Orthorhombic Ta4Nb4SiCN4 from first principles

Ta4Nb4SiCN4 was derived from Nb4CN2 (I-4m2; itself made from Nb4N3 by substitution) by making a 1 + 1 superlattice of Nb and Ta (001) planes, then replacing 50% of the C by Si in an ordered pattern.

Method
Structure relaxed by PBEsol in the program VASP. Also run on that structure: LAK (VASP). Relaxed separately: the machine-learned potential MACE-MPA-0.

Computing times, on virtual CPUs of a shared server
Method | k-points | One run
PBEsol (VASP) | 6×6×5 | 4.2 min on 2 CPUs
LAK (VASP) | 6×6×5 | 2.9 min on 8 CPUs
MACE-MPA-0 | n/a | under 1 s on 1 CPU
One run is the wall time to compute the 14-atom cell from scratch, at fixed geometry with those k-points, plus any analysis of its bands, orbitals and charges, which differs between methods.

The density of states is a broadened average over interpolated bands, and can be 20% or more from the value at the Fermi level itself. The formation energy's elemental references include diamond-cubic C.

Structure
{"space_group": "C222 (No. 21)", "abc_angstrom": [6.306, 8.855, 6.409], "angles": [90, 90, 90], "sites": [["Si", "2b", 0, 0.5, 0], ["C", "2d", 0, 0, 0.5], ["N", "2a", 0, 0, 0], ["N", "2c", 0, 0.5, 0.5], ["N", "4k", 0.25, 0.25, 0.745], ["Ta", "4g", 0, 0.2306, 0], ["Ta", "4h", 0, 0.2518, 0.5], ["Nb", "8l", 0.2388, 0.0045, 0.7271]]}

Properties
Property | Method and value
Formation energy (eV/atom) | PBEsol gives −0.699, MACE-MPA-0 gives −0.618
Volume per atom (Å³) | PBEsol gives 12.78, MACE-MPA-0 gives 12.99
Bulk modulus (GPa) | MACE-MPA-0 gives 260
Density of states within 0.4 eV of E_F (states/eV per atom) | PBEsol gives 0.43, LAK gives 0.38

It has no band gap in PBEsol, and the states at the Fermi level are mainly Ta d and Nb d.

Stability
At 0 K, MACE-MPA-0 finds no imaginary vibration in a supercell of 56 atoms. Its PBEsol energy of mixing from Ta2Nb2CN2 and Ta2Nb2SiN2 in the I-4m2 structure is −8 meV/atom.